Relaxed structures: Na2B2Se7

One point defect at a time was put into Na2B2Se7: B vacancy; Se vacancy (site 2 of 4); O interstitial. The perfect cell has 44 atoms. Its lattice was held, and the atoms relaxed.

Na2B2Se7 (P-1), relaxed in HSE06:
{"group": "P-1", "cell": {"a": 6.823, "b": 8.228, "c": 11.101, "alpha": 75.18, "beta": 72.13, "gamma": 65.58}, "sites": [["B", "2i", 0.1657, 0.3838, 0.8508], ["B", "2i", 0.4002, 0.1163, 0.6491], ["Na", "2i", 0.1122, 0.674, 0.5454], ["Na", "2i", 0.3316, 0.8263, 0.9549], ["Se", "2i", 0.0796, 0.6033, 0.2235], ["Se", "2i", 0.0935, 0.1033, 0.7232], ["Se", "2i", 0.1483, 0.642, 0.8344], ["Se", "2i", 0.1939, 0.2247, 0.0223], ["Se", "2i", 0.3758, 0.1418, 0.3342], ["Se", "2i", 0.4412, 0.2754, 0.4776], ["Se", "2i", 0.4769, 0.2502, 0.7501]]}

A neutral B vacancy in Na2B2Se7 (P-1), 44-atom cell, spin-polarized, relaxed in HSE06:
43
Lattice="7.4896 -3.4068 -0.0411 1.6306 3.414 10.4397 -7.4985 -10.2401 0.0396" pbc="T T T"
Se 1.637 -8.975 0.147
Na 1.331 -5.318 0.304
Se 1.873 -2.228 0.252
Na -6.316 -8.527 0.97
B -2.761 -4.864 1.549
B -2.517 -11.633 1.625
Se 2.822 -7.567 1.656
Se 3.032 -0.773 1.742
Se -2.773 -6.74 2.324
Se 4.957 -3.271 2.388
Se -1.411 -10.183 2.514
Se -1.596 -3.555 2.601
Se -0.294 -0.242 2.756
Se -0.494 -6.783 2.906
Se 1.496 -4.196 3.409
B -0.415 -4.881 3.628
Se -5.79 -7.497 3.864
Se -0.465 -11.475 4.721
Na 1.921 -1.578 4.839
Se 2.717 -5.58 4.916
Se -4.424 -8.999 5.077
Na -4.188 -5.273 5.147
Se -1.251 -4.595 5.461
Na -1.361 -8.408 5.681
Na 5.62 -4.91 5.659
B 1.866 -5.316 6.735
Se 0.229 0.701 6.663
B 2.132 1.366 6.846
Se -0.04 -5.996 6.958
Se 1.94 -3.434 7.512
Se -5.418 -7.017 7.703
Se 3.041 -6.667 7.74
Se 3.297 0.044 7.874
Se 4.238 -3.484 8.007
Se -3.119 -6.956 8.171
Se -1.36 -2.665 8.706
Se -1.158 -9.537 8.763
B 4.221 -5.359 8.803
B 4.439 1.398 8.9
Na 7.95 -1.58 9.955
Se -0.004 -8.053 10.245
Na 0.046 -4.968 10.203
Se -0.175 -1.242 10.203

A neutral B vacancy in Na2B2Se7 (P-1), 44-atom cell, spin-polarized, relaxed in PBEsol:
43
Lattice="7.3787 -3.3469 0.045 1.7213 3.3455 10.2613 -7.3778 -10.0388 -0.0439" pbc="T T T"
Se 1.588 -8.847 0.136
Na 1.308 -5.27 0.246
Se 1.802 -2.18 0.322
Na -6.043 -8.518 0.61
B -2.755 -4.789 1.524
B -2.446 -11.436 1.609
Se 2.719 -7.449 1.74
Se 3 -0.749 1.847
Se -2.743 -6.69 2.241
Se 4.915 -3.27 2.445
Se -1.321 -9.97 2.461
Se -1.574 -3.466 2.558
Se -0.165 -0.269 2.68
Se -0.434 -6.7 2.809
Se 1.553 -4.122 3.297
B -0.355 -4.802 3.538
Se -5.528 -7.338 3.643
Se -0.363 -11.284 4.564
Na 1.909 -1.557 4.813
Se 2.749 -5.504 4.867
Se -4.221 -8.842 4.982
Na -4.099 -5.205 5.055
Na 5.612 -4.704 5.396
Se -1.213 -4.489 5.352
Na -1.222 -8.277 5.527
Se 0.247 0.655 6.601
B 1.876 -5.209 6.668
B 2.134 1.349 6.783
Se -0.022 -5.903 6.898
Se 1.955 -3.327 7.447
Se -5.335 -6.84 7.564
Se 3.079 -6.573 7.637
Se 4.298 -3.372 7.843
Se 3.326 0.038 7.805
Se -3.01 -6.716 8.025
Se -1.175 -2.588 8.441
Se -1.031 -9.342 8.542
B 4.295 -5.241 8.64
B 4.467 1.42 8.804
Na 0.212 -4.824 9.95
Se -0.044 -1.173 10.029
Se 0.17 -7.882 10.064
Na 7.86 -1.461 10.066

A neutral B vacancy in Na2B2Se7 (P-1), 44-atom cell, spin-polarized, relaxed in r2SCAN:
43
Lattice="7.4943 -3.3811 -0.0136 1.6664 3.3805 10.406 -7.4938 -10.142 0.0139" pbc="T T T"
Se 1.642 -8.906 0.146
Na 1.326 -5.308 0.251
Se 1.855 -2.222 0.278
Na -6.227 -8.517 0.846
B -2.759 -4.822 1.531
B -2.509 -11.541 1.633
Se 2.829 -7.494 1.677
Se 3.033 -0.776 1.79
Se -2.765 -6.71 2.294
Se 4.973 -3.283 2.42
Se -1.421 -10.075 2.532
Se -1.588 -3.507 2.587
Se -0.252 -0.256 2.741
Se -0.467 -6.743 2.868
Se 1.525 -4.155 3.382
B -0.39 -4.84 3.603
Se -5.751 -7.385 3.802
Se -0.444 -11.353 4.692
Na 1.91 -1.545 4.848
Se 2.745 -5.552 4.906
Se -4.384 -8.887 5.054
Na -4.171 -5.256 5.187
Se -1.241 -4.554 5.436
Na 5.647 -4.799 5.531
Na -1.333 -8.34 5.643
B 1.884 -5.282 6.724
Se 0.244 0.662 6.67
B 2.138 1.354 6.846
Se -0.025 -5.966 6.951
Se 1.961 -3.392 7.504
Se -5.43 -6.936 7.704
Se 3.068 -6.643 7.728
Se 3.337 0.034 7.854
Se 4.284 -3.442 7.959
Se -3.115 -6.833 8.169
Se -1.312 -2.647 8.629
Se -1.129 -9.447 8.715
B 4.27 -5.32 8.764
B 4.467 1.4 8.894
Na 0.131 -4.894 10.12
Na 7.96 -1.517 10.074
Se 0.056 -7.977 10.223
Se -0.126 -1.219 10.151

A neutral Se vacancy (site 2 of 4) in Na2B2Se7 (P-1), 44-atom cell, relaxed in HSE06:
43
Lattice="7.4896 -3.4068 -0.0411 1.6306 3.414 10.4397 -7.4985 -10.2401 0.0396" pbc="T T T"
Se 1.702 -9.004 0.22
Se 1.754 -2.206 0.293
Na -5.984 -8.875 0.472
Na 1.32 -5.279 0.479
B -2.428 -11.694 1.647
B -2.671 -4.846 1.585
Se 2.898 -7.573 1.707
Se 3.102 -0.957 1.83
Se -2.659 -6.73 2.347
Se -1.485 -10.134 2.608
Se -1.501 -3.523 2.63
Se 5.931 -3.019 2.655
Se -0.369 -6.736 2.873
Se 1.393 -11.293 3.337
Se 1.583 -4.175 3.489
B -0.596 -11.689 3.623
B -0.335 -4.861 3.665
Na 2.926 -8.851 4.565
Na 3.267 -1.966 4.788
Se -4.755 -9.116 4.941
Se 2.795 -5.603 4.963
Se -1.255 -4.667 5.464
Se 6.26 -1.079 5.473
Na -1.684 -8.221 5.664
Na 5.767 -4.992 5.74
B 1.9 1.449 6.719
B 1.905 -5.351 6.769
Se 7.45 -2.609 6.854
Se -0.004 -6.049 6.956
Se -5.545 -6.884 7.497
Se 1.927 -3.464 7.537
Se 3.088 -6.667 7.811
Se 3.05 0.163 7.841
Se -3.28 -6.902 8.146
Se 4.21 -3.451 8.091
Se -1.334 -2.622 8.736
Se -1.332 -9.471 8.786
B 4.241 -5.337 8.866
B 4.241 1.458 8.907
Na 7.883 -1.555 9.798
Na 0.277 -4.916 9.95
Se -0.075 -8.023 10.205
Se -0.122 -1.209 10.227

A neutral Se vacancy (site 2 of 4) in Na2B2Se7 (P-1), 44-atom cell, relaxed in PBEsol:
43
Lattice="7.3787 -3.3469 0.045 1.7213 3.3455 10.2613 -7.3778 -10.0388 -0.0439" pbc="T T T"
Se 1.645 -8.861 0.214
Na -5.87 -8.734 0.328
Na 1.333 -5.239 0.329
Se 1.705 -2.174 0.311
B -2.65 -4.771 1.542
B -2.369 -11.503 1.603
Se 2.817 -7.431 1.765
Se 3.064 -0.948 1.902
Se -2.635 -6.654 2.306
Se -1.413 -9.929 2.545
Se -1.456 -3.438 2.558
Se 5.914 -3.051 2.645
Se -0.301 -6.66 2.751
Se -5.903 -7.717 3.199
Se 1.65 -4.1 3.361
B -0.493 -11.502 3.522
B -0.258 -4.789 3.551
Na 2.941 -8.697 4.651
Se -4.583 -8.945 4.823
Se 2.846 -5.508 4.911
Na 3.229 -1.979 4.85
Se -1.215 -4.57 5.327
Na -1.58 -8.028 5.418
Se 6.192 -1.065 5.428
Na 5.798 -4.829 5.528
B 1.916 -5.237 6.691
B 1.911 1.433 6.661
Se 0.017 -5.948 6.884
Se 7.361 -2.576 6.89
Se -5.416 -6.711 7.377
Se 1.939 -3.354 7.467
Se 3.125 -6.572 7.689
Se 3.096 0.128 7.733
Se -3.096 -6.724 7.91
Se 4.267 -3.34 7.935
Se -1.155 -9.303 8.545
Se -1.167 -2.573 8.471
B 4.306 -5.226 8.705
B 4.309 1.44 8.764
Na 0.341 -4.753 9.893
Se 0.094 -7.847 10.004
Na 7.86 -1.426 9.965
Se 0.022 -1.167 10.032

A neutral Se vacancy (site 2 of 4) in Na2B2Se7 (P-1), 44-atom cell, relaxed in r2SCAN:
43
Lattice="7.4943 -3.3811 -0.0136 1.6664 3.3805 10.406 -7.4938 -10.142 0.0139" pbc="T T T"
Se 1.692 -8.936 0.217
Se 1.748 -2.174 0.313
Na -5.962 -8.82 0.428
Na 1.332 -5.253 0.4
B -2.4 -11.602 1.638
B -2.679 -4.803 1.569
Se 2.894 -7.498 1.725
Se 3.131 -0.947 1.869
Se -2.661 -6.693 2.335
Se -1.45 -10.033 2.597
Se -1.501 -3.467 2.608
Se 5.972 -3.046 2.658
Se -0.345 -6.69 2.826
Se 1.434 -11.188 3.319
Se 1.602 -4.114 3.45
B -0.554 -11.6 3.606
B -0.315 -4.812 3.63
Na 2.932 -8.764 4.607
Se -4.715 -9.037 4.925
Se 2.828 -5.538 4.948
Na 3.267 -1.974 4.851
Se -1.25 -4.629 5.43
Se 6.276 -1.081 5.477
Na -1.674 -8.118 5.557
Na 5.814 -4.915 5.658
B 1.915 1.432 6.725
B 1.918 -5.302 6.753
Se 0.013 -6.018 6.939
Se 7.469 -2.607 6.89
Se -5.524 -6.8 7.486
Se 1.936 -3.412 7.538
Se 3.114 -6.632 7.779
Se 3.077 0.135 7.838
Se -3.23 -6.819 8.085
Se 4.243 -3.399 8.06
Se -1.291 -9.411 8.74
Se -1.301 -2.61 8.662
B 4.278 -5.295 8.83
B 4.282 1.442 8.89
Na 7.921 -1.494 9.927
Na 0.298 -4.839 9.974
Se -0.01 -7.957 10.161
Se -0.083 -1.195 10.178

A neutral O interstitial in Na2B2Se7 (P-1), 44-atom cell, relaxed in HSE06:
45
Lattice="7.4896 -3.4068 -0.0411 1.6306 3.414 10.4397 -7.4985 -10.2401 0.0396" pbc="T T T"
Se 1.766 -2.25 0.107
Se 1.68 -8.965 0.183
Na 1.426 -5.282 0.464
Na -6.07 -8.546 0.919
B -2.652 -11.756 1.578
B -2.71 -4.878 1.573
Se 2.878 -7.574 1.69
Se 2.913 -0.85 1.66
Se 4.605 -3.369 2.346
Se -2.679 -6.751 2.358
Se -1.579 -10.347 2.628
Se -1.627 -3.583 2.735
Se -0.655 -0.691 2.732
O 7.687 -2.499 2.752
Se -0.394 -6.751 2.909
B -0.166 -11.604 3.543
Se 1.495 -4.126 3.498
Se 1.607 -10.55 3.638
B -0.379 -4.883 3.722
Na 3.165 -1.88 4.821
Se -4.611 -8.728 4.916
Se 2.785 -5.513 4.946
Na -4.181 -5.252 5.145
Se 6.324 -1.45 5.289
Se -1.23 -4.661 5.55
Na -1.464 -8.442 5.672
Na 5.861 -4.899 5.726
B 2.025 1.53 6.709
B 1.928 -5.303 6.77
Se 0.166 0.706 6.875
Se 0.043 -6.049 6.998
Se 1.965 -3.424 7.557
Se -5.471 -6.889 7.669
Se 3.227 0.159 7.654
Se 3.124 -6.638 7.768
Se -3.168 -6.887 8.138
Se 4.257 -3.434 8.082
Se -1.229 -9.513 8.692
B 4.269 -5.32 8.848
Se -1.308 -2.615 8.753
B 4.365 1.44 8.785
Na 7.891 -1.533 9.865
Na 0.19 -4.961 10.063
Se -0.108 -1.208 10.249
Se -0.055 -8.138 10.252

A neutral O interstitial in Na2B2Se7 (P-1), 44-atom cell, relaxed in PBEsol:
45
Lattice="7.3787 -3.3469 0.045 1.7213 3.3455 10.2613 -7.3778 -10.0388 -0.0439" pbc="T T T"
Se 1.709 -2.213 0.136
Se 1.619 -8.79 0.207
Na 1.407 -5.22 0.351
Na -5.934 -8.494 0.583
B -2.566 -11.569 1.516
B -2.693 -4.79 1.562
Se 2.897 -0.849 1.738
Se 2.797 -7.402 1.774
Se 4.565 -3.386 2.345
Se -2.65 -6.659 2.36
Se -1.484 -10.137 2.538
Se -0.556 -0.801 2.627
Se -1.622 -3.488 2.749
O 7.68 -2.5 2.674
Se -0.313 -6.644 2.818
B -0.042 -11.419 3.401
Se 1.546 -4.006 3.419
Se 1.725 -10.365 3.503
B -0.306 -4.791 3.661
Se -4.439 -8.612 4.787
Na 3.139 -1.832 4.83
Se 2.82 -5.402 4.917
Na -4.103 -5.15 5.026
Se 6.279 -1.426 5.206
Na -1.326 -8.256 5.46
Se -1.191 -4.569 5.47
Na 5.846 -4.773 5.597
B 2.03 1.502 6.637
B 1.943 -5.177 6.727
Se 0.175 0.682 6.808
Se 0.074 -5.948 6.971
Se -5.35 -6.711 7.499
Se 1.983 -3.299 7.515
Se 3.242 0.13 7.575
Se 3.174 -6.524 7.682
Se -3.015 -6.687 7.939
Se 4.32 -3.302 7.948
Se -1.077 -9.342 8.432
Se -1.139 -2.554 8.54
B 4.337 -5.183 8.724
B 4.414 1.432 8.656
Na 7.789 -1.464 9.881
Se 0.12 -7.972 10.022
Na 0.286 -4.819 9.991
Se 0.043 -1.157 10.095

A neutral O interstitial in Na2B2Se7 (P-1), 44-atom cell, relaxed in r2SCAN:
45
Lattice="7.4943 -3.3811 -0.0136 1.6664 3.3805 10.406 -7.4938 -10.142 0.0139" pbc="T T T"
Se 1.756 -2.24 0.123
Se 1.676 -8.875 0.195
Na 1.41 -5.269 0.392
Na -6.069 -8.497 0.82
B -2.634 -11.657 1.565
B -2.71 -4.828 1.565
Se 2.887 -7.478 1.713
Se 2.925 -0.841 1.692
Se 4.633 -3.382 2.345
Se -2.679 -6.706 2.353
Se -1.56 -10.232 2.61
Se -1.627 -3.534 2.746
O 7.732 -2.471 2.735
Se -0.607 -0.719 2.702
Se -0.369 -6.711 2.875
B -0.126 -11.493 3.517
Se 1.52 -4.075 3.476
Se 1.641 -10.423 3.617
B -0.351 -4.843 3.708
Na 3.162 -1.854 4.836
Se -4.581 -8.641 4.885
Se 2.816 -5.471 4.942
Na -4.16 -5.222 5.162
Se 6.338 -1.453 5.282
Se -1.214 -4.63 5.537
Na -1.412 -8.368 5.604
Na 5.879 -4.838 5.685
B 2.034 1.512 6.702
B 1.949 -5.263 6.768
Se 0.177 0.677 6.869
Se 0.066 -6.023 7.002
Se -5.465 -6.807 7.649
Se 1.983 -3.375 7.557
Se 3.251 0.136 7.638
Se 3.163 -6.602 7.759
Se -3.144 -6.789 8.106
Se 4.298 -3.378 8.05
Se -1.195 -9.44 8.628
Se -1.266 -2.596 8.7
B 4.314 -5.268 8.827
B 4.397 1.427 8.767
Na 7.904 -1.486 9.926
Na 0.223 -4.901 10.069
Se 0.002 -8.066 10.203
Se -0.055 -1.186 10.212
